Relaxed structures: Si4GeC3

A uniaxial stress strained Si4GeC3 along [111]. Positive strain is tensile. Indices refer to the conventional cell of the ordered crystal (P-43m). The atoms and the rest of the lattice relaxed, so that the only stress is the imposed one.

Si4GeC3 (P-43m), -0.5% uniaxial strain along [111], relaxed in PBE (GPAW):
{"group": "R3m", "cell": {"a": 6.647, "c": 8.094}, "sites": [["C", "9b", 0.0001, 0.5001, 0.2501], ["Ge", "3a", 0, 0, 0.2507], ["Si", "3a", 0, 0, 0.9763], ["Si", "9b", 0.1824, 0.3647, 0.3409]]}

Si4GeC3 (P-43m), +0.5% uniaxial strain along [111], relaxed in PBE (GPAW):
{"group": "R3m", "cell": {"a": 6.635, "c": 8.175}, "sites": [["C", "9b", 0.1667, 0.3334, 0.5832], ["Ge", "3a", 0, 0, 0.2493], ["Si", "3a", 0, 0, 0.9768], ["Si", "9b", 0.1822, 0.3645, 0.3414]]}

Si4GeC3 (P-43m), +1% uniaxial strain along [111], relaxed in PBE (GPAW):
{"group": "R3m", "cell": {"a": 6.63, "c": 8.216}, "sites": [["C", "9b", 0.1668, 0.3335, 0.0831], ["Ge", "3a", 0, 0, 0.7487], ["Si", "3a", 0, 0, 0.4769], ["Si", "9b", 0.1822, 0.3643, 0.8417]]}

Si4GeC3 (P-43m), +1% uniaxial strain along [111], other dimensions held, relaxed in PBE (GPAW):
{"group": "R3m", "cell": {"a": 6.642, "c": 8.216}, "sites": [["C", "9b", 0.1668, 0.3335, 0.0832], ["Ge", "3a", 0, 0, 0.7489], ["Si", "3a", 0, 0, 0.477], ["Si", "9b", 0.1821, 0.3643, 0.8416]]}
